Crystal record: Ta3Ir5 (Pbam)

This crystal was built from Hf3Rh5 (Pbam) by replacing Rh by Ir, then replacing Hf by Ta.

Method
We optimised the atoms and lattice with plane-wave r2SCAN in our DFT code, keeping the symmetry. We then ran the hybrid HSE06 (our DFT code) on the result. For comparison we relaxed it with PBEsol (our DFT code) and the machine-learned potential SevenNet-0.

Computing times, on virtual CPUs of a shared AMD EPYC server
Method | k-points | One run
r2SCAN (our DFT code) | 5×3×7 | 83 s on 1 CPU
r2SCAN (VASP) | 5×3×7 | not given
PBEsol (our DFT code) | 5×3×7 | 49 s on 1 CPU
LAK (VASP) | 5×3×7 | not given
HSE06 (our DFT code) | 5×3×7 | 1.8 min on 8 CPUs
SevenNet-0 | n/a | under 1 s on 1 CPU
One run is the wall time to compute the 16-atom cell from scratch, at fixed geometry with those k-points, plus any analysis of its bands, orbitals and charges, which differs between methods.

HSE06 tends to make a metal's bands too wide and its moments too large, so a GGA is often nearer to measurement. The density of states is a broadened average over interpolated bands, and can be 20% or more from the value at the Fermi level itself.

Structure
{"space_group": "Pbam (No. 55)", "abc_angstrom": [5.591, 11.17, 3.959], "angles": [90, 90, 90], "sites": [["Ir", "2c", 0, 0.5, 0], ["Ir", "4g", 0.4791, 0.2522, 0], ["Ir", "4h", 0.2334, 0.1208, 0.5], ["Ta", "2a", 0, 0, 0], ["Ta", "4h", 0.2125, 0.364, 0.5]]}

Stability
At 0 K, SevenNet-0 finds no imaginary vibration in a supercell of 64 atoms.

Properties
Formation energy (eV/atom): r2SCAN gives −0.651, PBEsol gives −0.591, SevenNet-0 gives −0.670
Volume per atom (Å³): r2SCAN gives 15.45, PBEsol gives 15.23, SevenNet-0 gives 15.69
Bulk modulus (GPa): SevenNet-0 gives 292
Density of states within 0.4 eV of E_F (states/eV per atom): r2SCAN gives 0.63, HSE06 gives 0.51, PBEsol gives 0.67

It has no band gap in r2SCAN, and the states at the Fermi level are mainly Ta d and Ir d. It has none in HSE06 either.